Relaxed structures: Ca3ZnMnO6

In Ca3ZnMnO6, one Zn atom in 4 was replaced by Li, Ga or In. All runs used one cell of 44 atoms, in which the atoms and the lattice relaxed.

Ca3ZnMnO6 (R-3c), spin-polarized, not the ground state, relaxed in r2SCAN:
{"group": "R-3c", "cell": {"a": 9.108, "c": 10.578}, "sites": [["Ca", "18e", 0, 0.3627, 0.25], ["Mn", "6b", 0, 0, 0], ["O", "36f", 0.0246, 0.1785, 0.3925], ["Zn", "6a", 0, 0, 0.25]]}

Ca3ZnMnO6 (R-3c), spin-polarized, not the ground state, relaxed in PBEsol:
{"group": "R-3c", "cell": {"a": 9.048, "c": 10.549}, "sites": [["Ca", "18e", 0, 0.3629, 0.25], ["Mn", "6b", 0, 0, 0], ["O", "36f", 0.0245, 0.1792, 0.3927], ["Zn", "6a", 0, 0, 0.25]]}

Ca3ZnMnO6 (R-3c), spin-polarized, not the ground state, relaxed in r2SCAN+rVV10:
{"group": "R-3c", "cell": {"a": 9.073, "c": 10.55}, "sites": [["Ca", "18e", 0, 0.3632, 0.25], ["Mn", "6b", 0, 0, 0], ["O", "36f", 0.0246, 0.1788, 0.3924], ["Zn", "6a", 0, 0, 0.25]]}

Ca3ZnMnO6 (R-3c), spin-polarized, not the ground state, relaxed in HSE06:
{"group": "R-3c", "cell": {"a": 9.121, "c": 10.579}, "sites": [["Ca", "18e", 0, 0.3617, 0.25], ["Mn", "6b", 0, 0, 0], ["O", "36f", 0.0251, 0.1779, 0.393], ["Zn", "6a", 0, 0, 0.25]]}

Li substituting for Zn in Ca3ZnMnO6 (R-3c), 1 in 4, spin-polarized, not the ground state, relaxed in r2SCAN:
{"group": "R32", "cell": {"a": 9.09, "c": 21.121}, "sites": [["Ca", "9d", 0, 0.641, 0], ["Ca", "9e", 0, 0.6365, 0.5], ["Ca", "18f", 0.0022, 0.3643, 0.7499], ["Li", "3a", 0, 0, 0], ["Mn", "6c", 0, 0, 0.1223], ["Mn", "6c", 0, 0, 0.3747], ["O", "18f", 0.0235, 0.1778, 0.179], ["O", "18f", 0.0235, 0.8444, 0.9273], ["O", "18f", 0.0242, 0.178, 0.6789], ["O", "18f", 0.0244, 0.8467, 0.4286], ["Zn", "3b", 0, 0, 0.5], ["Zn", "6c", 0, 0, 0.2487]]}

Li substituting for Zn in Ca3ZnMnO6 (R-3c), 1 in 4, spin-polarized, not the ground state, relaxed in PBEsol:
{"group": "R32", "cell": {"a": 9.03, "c": 21.051}, "sites": [["Ca", "9d", 0, 0.6408, 0], ["Ca", "9e", 0, 0.6362, 0.5], ["Ca", "18f", 0.0015, 0.3635, 0.7501], ["Li", "3a", 0, 0, 0], ["Mn", "6c", 0, 0, 0.122], ["Mn", "6c", 0, 0, 0.3746], ["O", "18f", 0.0243, 0.8457, 0.4284], ["O", "18f", 0.0244, 0.8445, 0.9274], ["O", "18f", 0.0244, 0.1789, 0.6787], ["O", "18f", 0.0244, 0.1789, 0.1785], ["Zn", "3b", 0, 0, 0.5], ["Zn", "6c", 0, 0, 0.2486]]}

Li substituting for Zn in Ca3ZnMnO6 (R-3c), 1 in 4, spin-polarized, not the ground state, relaxed in r2SCAN+rVV10:
{"group": "R32", "cell": {"a": 9.056, "c": 21.058}, "sites": [["Ca", "9d", 0, 0.6405, 0], ["Ca", "9e", 0, 0.636, 0.5], ["Ca", "18f", 0.002, 0.3647, 0.7499], ["Li", "3a", 0, 0, 0], ["Mn", "6c", 0, 0, 0.1222], ["Mn", "6c", 0, 0, 0.3747], ["O", "18f", 0.0236, 0.1782, 0.1789], ["O", "18f", 0.0237, 0.8442, 0.9275], ["O", "18f", 0.0241, 0.1783, 0.679], ["O", "18f", 0.0244, 0.8462, 0.4286], ["Zn", "3b", 0, 0, 0.5], ["Zn", "6c", 0, 0, 0.2487]]}

Ga substituting for Zn in Ca3ZnMnO6 (R-3c), 1 in 4, spin-polarized, not the ground state, relaxed in r2SCAN:
{"group": "R32", "cell": {"a": 9.11, "c": 21.075}, "sites": [["Ca", "9d", 0, 0.6339, 0], ["Ca", "9e", 0, 0.6363, 0.5], ["Ca", "18f", 0.0033, 0.3645, 0.25], ["Ga", "3a", 0, 0, 0], ["Mn", "6c", 0, 0, 0.1248], ["Mn", "6c", 0, 0, 0.3746], ["O", "18f", 0.0212, 0.8429, 0.429], ["O", "18f", 0.0224, 0.1774, 0.6794], ["O", "18f", 0.0251, 0.1792, 0.1778], ["O", "18f", 0.0261, 0.8517, 0.9336], ["Zn", "3b", 0, 0, 0.5], ["Zn", "6c", 0, 0, 0.2497]]}

Ga substituting for Zn in Ca3ZnMnO6 (R-3c), 1 in 4, spin-polarized, not the ground state, relaxed in PBEsol:
{"group": "R32", "cell": {"a": 9.046, "c": 21.069}, "sites": [["Ca", "9d", 0, 0.6341, 0], ["Ca", "9e", 0, 0.6365, 0.5], ["Ca", "18f", 0.0032, 0.364, 0.2498], ["Ga", "3a", 0, 0, 0], ["Mn", "6c", 0, 0, 0.1247], ["Mn", "6c", 0, 0, 0.3747], ["O", "18f", 0.0214, 0.8424, 0.4289], ["O", "18f", 0.0226, 0.1782, 0.679], ["O", "18f", 0.0252, 0.1799, 0.1779], ["O", "18f", 0.0262, 0.8508, 0.933], ["Zn", "3b", 0, 0, 0.5], ["Zn", "6c", 0, 0, 0.2496]]}

Ga substituting for Zn in Ca3ZnMnO6 (R-3c), 1 in 4, spin-polarized, not the ground state, relaxed in r2SCAN+rVV10:
{"group": "R32", "cell": {"a": 9.074, "c": 21.018}, "sites": [["Ca", "9d", 0, 0.6334, 0], ["Ca", "9e", 0, 0.6358, 0.5], ["Ca", "18f", 0.0032, 0.3649, 0.25], ["Ga", "3a", 0, 0, 0], ["Mn", "6c", 0, 0, 0.1249], ["Mn", "6c", 0, 0, 0.3747], ["O", "18f", 0.0215, 0.8427, 0.429], ["O", "18f", 0.0227, 0.1779, 0.6794], ["O", "18f", 0.0251, 0.1796, 0.1779], ["O", "18f", 0.026, 0.8512, 0.9335], ["Zn", "3b", 0, 0, 0.5], ["Zn", "6c", 0, 0, 0.2497]]}

In substituting for Zn in Ca3ZnMnO6 (R-3c), 1 in 4, spin-polarized, not the ground state, relaxed in r2SCAN:
{"group": "R32", "cell": {"a": 9.122, "c": 21.314}, "sites": [["Ca", "9d", 0, 0.6313, 0], ["Ca", "9e", 0, 0.6378, 0.5], ["Ca", "18f", 0.0032, 0.3638, 0.2491], ["In", "3a", 0, 0, 0], ["Mn", "6c", 0, 0, 0.1283], ["Mn", "6c", 0, 0, 0.3755], ["O", "18f", 0.0242, 0.1785, 0.1798], ["O", "18f", 0.0243, 0.8459, 0.4291], ["O", "18f", 0.0243, 0.8441, 0.9282], ["O", "18f", 0.0244, 0.1789, 0.6784], ["Zn", "3b", 0, 0, 0.5], ["Zn", "6c", 0, 0, 0.2516]]}

In substituting for Zn in Ca3ZnMnO6 (R-3c), 1 in 4, spin-polarized, not the ground state, relaxed in PBEsol:
{"group": "R32", "cell": {"a": 9.057, "c": 21.304}, "sites": [["Ca", "9d", 0, 0.6315, 0], ["Ca", "9e", 0, 0.6382, 0.5], ["Ca", "18f", 0.0033, 0.3636, 0.2491], ["In", "3a", 0, 0, 0], ["Mn", "6c", 0, 0, 0.1282], ["Mn", "6c", 0, 0, 0.3755], ["O", "18f", 0.0243, 0.8452, 0.429], ["O", "18f", 0.0244, 0.1791, 0.1798], ["O", "18f", 0.0245, 0.8436, 0.9277], ["O", "18f", 0.0246, 0.1798, 0.6782], ["Zn", "3b", 0, 0, 0.5], ["Zn", "6c", 0, 0, 0.2516]]}

In substituting for Zn in Ca3ZnMnO6 (R-3c), 1 in 4, spin-polarized, not the ground state, relaxed in r2SCAN+rVV10:
{"group": "R32", "cell": {"a": 9.085, "c": 21.259}, "sites": [["Ca", "9d", 0, 0.631, 0], ["Ca", "9e", 0, 0.6373, 0.5], ["Ca", "18f", 0.0031, 0.3642, 0.2491], ["In", "3a", 0, 0, 0], ["Mn", "6c", 0, 0, 0.1283], ["Mn", "6c", 0, 0, 0.3755], ["O", "18f", 0.0243, 0.8455, 0.4292], ["O", "18f", 0.0243, 0.1789, 0.1798], ["O", "18f", 0.0244, 0.8437, 0.9282], ["O", "18f", 0.0246, 0.1794, 0.6784], ["Zn", "3b", 0, 0, 0.5], ["Zn", "6c", 0, 0, 0.2515]]}
